LaNiIn2 (Cmcm)

The starting structure is that of LaRhSn2 (Cmcm), with Rh replaced by Ni, and Sn replaced by In.

VASP relaxed the atoms and the lattice in PBE, with PBE PAW potentials (Ni_pv, In_d, La), a 520 eV cutoff, Gaussian smearing of 0.1 eV and 6×6×3 k-points along the computed cell's own vectors. The spins are collinear and spin–orbit coupling is left out, so no moment has an orbital part. An atom's moment is the part within a sphere round it, so the atoms' moments needn't add up to the cell's.

Computing times, on virtual CPUs of a shared server
Method | k-points | Work | Runs | Total CPU time
PBE (VASP) | 6×6×3 | 1 cell of 16 atoms, relaxed | 5 | 13 h
A total includes any relaxation, mostly from another method's geometry, and further runs for band edges, spin states, other properties or references, whose cells and meshes can differ.

The PBE formation energy is against the pure elements, each relaxed by the same method, and has no fitted corrections. In a test on known compounds, such values lay typically 0.05 eV per atom from measured enthalpies, and over 0.18 in one case of ten. It doesn't show whether the crystal is stable against other compounds.

Net spin moment of the 16-atom cell: PBE gives 0.00 μB
Formation energy: PBE gives −0.418 eV/atom
Volume: PBE gives 23.63 Å³ per atom

In PBE the state given has no atom with a moment of 0.1 μB or more, and no gap or one of under 0.1 eV. Its spins started with sizes of 1.5 μB on Ni. The crystal was first relaxed from a start with parallel spins, and two other patterns of signs were then tried at that geometry. Both ended with much the same moments as the first. An order that wasn't tried may lie lower. The relaxation kept the symmetry of the atoms and their starting spins. Any distortions of under 0.02 Å were then averaged out.

The crystal is orthorhombic (Cmcm). Its 16-atom cell in JSON:
{"lattice_angstrom": [[2.2391, -8.6285, 0.0], [2.2391, 8.6285, 0.0], [0.0, 0.0, 9.7835]], "species": ["Ni", "Ni", "Ni", "Ni", "In", "In", "In", "In", "In", "In", "In", "In", "La", "La", "La", "La"], "fractional": [[0.6421, 0.3579, 0.0196], [0.3579, 0.6421, 0.5196], [0.6421, 0.3579, 0.4804], [0.3579, 0.6421, 0.9804], [0.3948, 0.6052, 0.25], [0.4391, 0.5609, 0.75], [0.6052, 0.3948, 0.75], [0.5609, 0.4391, 0.25], [0.1976, 0.8024, 0.9118], [0.8024, 0.1976, 0.0882], [0.8024, 0.1976, 0.4118], [0.1976, 0.8024, 0.5882], [0.0, 0.0, 0.0], [0.0, 0.0, 0.5], [0.8065, 0.1935, 0.75], [0.1935, 0.8065, 0.25]]}

Spin moments in μB, in the same order of atoms:
PBE: 0.00 0.00 0.00 0.00 0.00 0.00 0.00 0.00 0.00 0.00 0.00 0.00 0.00 0.00 0.00 0.00